Crystal record: ZrCO4 (I41/amd)

ZrCO4 was modelled from ZrSiO4 (I41/amd) by replacing Si by C.

How was it computed?
The geometry is from PBEsol (VASP, 520 eV cutoff) under symmetry constraints. Single-point runs followed with the hybrid HSE06@PBE (GPAW). Values from the machine-learned potential PET-OMAD-S follow a separate relaxation.

Computing times, on virtual CPUs of a shared server
Method | k-points | One run
PBEsol (VASP) | 6×6×6 | not given
r2SCAN (VASP) | 6×6×6 | not given
HSE06@PBE (GPAW) | 3×3×3 | 2.8 min on 2 CPUs
PET-OMAD-S | n/a | under 1 s on 1 CPU
One run is the wall time to compute the 12-atom cell from scratch, at fixed geometry with those k-points, plus any analysis of its bands, orbitals and charges, which differs between methods.

The formation energy's elemental references include diamond-cubic C. The thermal expansion is from quasi-harmonic theory to first order, for the perfect crystal. Against 85 measured crystals, PBEsol's mean coefficient was typically 8% off in insulators and 12% in metals, mostly too low, and one time in ten a quarter off or more. The phonons were computed in supercells, with k-meshes of their own. The learned potential's expansion is only a rough guide: typically 10% off PBEsol's, and at times a third or more.

Where are the atoms?
The crystal is tetragonal (I41/amd). Its primitive cell in extended XYZ format, in Å:
12
Lattice="-3.2048 3.2048 2.7278 3.2048 -3.2048 2.7278 3.2048 3.2048 -2.7278" pbc="T T T"
O 3.205 2.112 -0.874
O 4.298 0 0.49
O 2.112 0 0.49
O 0 1.093 1.854
O 2.112 3.205 0.874
O 3.205 1.093 2.238
O 3.205 -1.093 2.238
O 1.093 0 3.602
C 0 0 2.728
C 3.205 0 1.364
Zr 0 0 0
Zr 0 3.205 1.364

What does the calculation predict?
Property | PBEsol | HSE06@PBE | PET-OMAD-S
Band gap (eV) | 4.19 | 6.42 | n/a
Formation energy (eV/atom) | −2.403 | n/a | n/a
Volume per atom (Å³) | 9.34 | n/a | 9.30
Mean linear thermal expansion coefficient at 300 K (10⁻⁶/K) | 4.48 | n/a | 4.64

In PBEsol the gap is indirect; the valence edge is mainly O p; the conduction edge is mainly Zr d.

What is known of its stability?
At 0 K, PBEsol finds no imaginary vibration at the zone centre.